Relaxed structures: Cs2Rb2AuBr3

In Cs2Rb2AuBr3, a fraction x of the Br atoms was replaced by I. Every composition used one cell of 8 atoms with 3 of these sites, and the atoms and the lattice relaxed.

Cs2Rb2AuBr3 (Cmmm), relaxed in r2SCAN+D3(BJ) (our DFT code):
{"group": "Cmmm", "cell": {"a": 9.992, "b": 14.197, "c": 4.982}, "sites": [["Au", "2c", 0, 0.5, 0.5], ["Br", "2d", 0, 0, 0.5], ["Br", "4e", 0.25, 0.25, 0], ["Cs", "4g", 0.2481, 0.5, 0], ["Rb", "4j", 0, 0.248, 0.5]]}

Cs2Rb2AuBr3 (Cmmm), relaxed in rMS-RPBEl (VASP):
{"group": "Cmmm", "cell": {"a": 10.587, "b": 15.04, "c": 5.287}, "sites": [["Au", "2c", 0, 0.5, 0.5], ["Br", "2d", 0, 0, 0.5], ["Br", "4e", 0.25, 0.25, 0], ["Cs", "4g", 0.2495, 0, 0], ["Rb", "4j", 0, 0.2468, 0.5]]}

Cs2Rb2AuBr3 (Cmmm), relaxed in WC (SIESTA):
{"group": "Cmmm", "cell": {"a": 9.805, "b": 13.957, "c": 4.889}, "sites": [["Au", "2c", 0, 0.5, 0.5], ["Br", "2d", 0, 0, 0.5], ["Br", "4e", 0.25, 0.25, 0], ["Cs", "4g", 0.2456, 0.5, 0], ["Rb", "4j", 0, 0.2492, 0.5]]}

Cs2Rb2AuIBr2 (Cmmm), relaxed in PBEsol (our DFT code):
{"group": "Cmmm", "cell": {"a": 10.118, "b": 14.274, "c": 5.051}, "sites": [["Au", "2c", 0, 0.5, 0.5], ["Br", "4e", 0.25, 0.25, 0], ["Cs", "4g", 0.2356, 0.5, 0], ["I", "2d", 0, 0, 0.5], ["Rb", "4j", 0, 0.2533, 0.5]]}

Cs2Rb2AuIBr2 (Cmmm), relaxed in r2SCAN+D3(BJ) (our DFT code):
{"group": "Cmmm", "cell": {"a": 10.184, "b": 14.358, "c": 5.089}, "sites": [["Au", "2c", 0, 0.5, 0.5], ["Br", "4e", 0.25, 0.25, 0], ["Cs", "4g", 0.2354, 0.5, 0], ["I", "2d", 0, 0, 0.5], ["Rb", "4j", 0, 0.2537, 0.5]]}

Cs2Rb2AuIBr2 (Cmmm), relaxed in rMS-RPBEl (VASP):
{"group": "Cmmm", "cell": {"a": 10.821, "b": 15.227, "c": 5.403}, "sites": [["Au", "2c", 0, 0.5, 0.5], ["Br", "4e", 0.25, 0.25, 0], ["Cs", "4g", 0.2397, 0.5, 0], ["I", "2d", 0, 0, 0.5], ["Rb", "4j", 0, 0.2514, 0.5]]}

Cs2Rb2AuIBr2 (Cmmm), relaxed in WC (SIESTA):
{"group": "Cmmm", "cell": {"a": 10.005, "b": 14.087, "c": 4.968}, "sites": [["Au", "2c", 0, 0.5, 0.5], ["Br", "4e", 0.25, 0.25, 0], ["Cs", "4g", 0.2342, 0.5, 0], ["I", "2d", 0, 0, 0.5], ["Rb", "4j", 0, 0.2545, 0.5]]}

Cs2Rb2AuI2Br (Cmmm), relaxed in PBEsol (our DFT code):
{"group": "Cmmm", "cell": {"a": 10.214, "b": 14.777, "c": 5.098}, "sites": [["Au", "2c", 0, 0.5, 0.5], ["Br", "2d", 0, 0, 0.5], ["Cs", "4g", 0.2483, 0.5, 0], ["I", "4e", 0.25, 0.25, 0], ["Rb", "4j", 0, 0.2455, 0.5]]}

Cs2Rb2AuI2Br (Cmmm), relaxed in WC (SIESTA):
{"group": "Cmmm", "cell": {"a": 10.073, "b": 14.551, "c": 5.026}, "sites": [["Au", "2c", 0, 0.5, 0.5], ["Br", "2d", 0, 0, 0.5], ["Cs", "4g", 0.2463, 0.5, 0], ["I", "4e", 0.25, 0.25, 0], ["Rb", "4j", 0, 0.2496, 0.5]]}

Cs2Rb2AuI3 (Cmmm), relaxed in PBEsol (our DFT code):
{"group": "Cmmm", "cell": {"a": 10.377, "b": 14.881, "c": 5.176}, "sites": [["Au", "2c", 0, 0.5, 0.5], ["Cs", "4g", 0.2363, 0.5, 0], ["I", "2d", 0, 0, 0.5], ["I", "4e", 0.25, 0.25, 0], ["Rb", "4j", 0, 0.2516, 0.5]]}

Cs2Rb2AuI3 (Cmmm), relaxed in rMS-RPBEl (VASP):
{"group": "Cmmm", "cell": {"a": 11.109, "b": 15.926, "c": 5.546}, "sites": [["Au", "2c", 0, 0.5, 0.5], ["Cs", "4g", 0.2402, 0.5, 0], ["I", "2d", 0, 0, 0.5], ["I", "4e", 0.25, 0.25, 0], ["Rb", "4j", 0, 0.2493, 0.5]]}

Cs2Rb2AuI3 (Cmmm), relaxed in WC (SIESTA):
{"group": "Cmmm", "cell": {"a": 10.248, "b": 14.648, "c": 5.085}, "sites": [["Au", "2c", 0, 0.5, 0.5], ["Cs", "4g", 0.2344, 0.5, 0], ["I", "2d", 0, 0, 0.5], ["I", "4e", 0.25, 0.25, 0], ["Rb", "4j", 0, 0.2535, 0.5]]}
